Crystal record: Ni2Al5 (I4/mmm)

The starting structure is that of Al (Fm-3m), with 2/7 of the Al replaced by Ni in one ordered arrangement.

The geometry is from PBEsol (VASP, 450 eV cutoff) under symmetry constraints. Values from the machine-learned potential SevenNet-0 follow a separate relaxation.

Computing times, on virtual CPUs of a shared server
Method | k-points | One run
PBEsol (VASP) | 14×14×14 | 1.7 min on 2 CPUs
r2SCAN (VASP) | 14×14×14 | 4.3 min on 4 CPUs
SevenNet-0 | n/a | under 1 s on 1 CPU
One run is the wall time to compute the 7-atom cell from scratch, at fixed geometry with those k-points, plus any analysis of its bands, orbitals and charges, which differs between methods.

The density of states is a broadened average over interpolated bands, and can be 20% or more from the value at the Fermi level itself. The properties listed below are for a state with no moment on Ni.

The crystal is tetragonal (I4/mmm). Its primitive cell in extended XYZ format, in Å:
7
Lattice="-2.8186 0 0 0 2.8186 0 1.4093 -1.4093 -12.0727" pbc="T T T"
Al 0 0 0
Al -1.409 1.409 -9.148
Al 0 0 -7.082
Al -1.409 1.409 -4.991
Al 0 0 -2.924
Ni -1.409 1.409 -1.439
Ni 0 0 -10.633

Property | Method and value
Formation energy (eV/atom) | PBEsol gives −0.387, SevenNet-0 gives −0.379
Density of states within 0.4 eV of E_F (states/eV per atom) | PBEsol gives 0.34

At 0 K, SevenNet-0 finds almost no stiffness against one strain.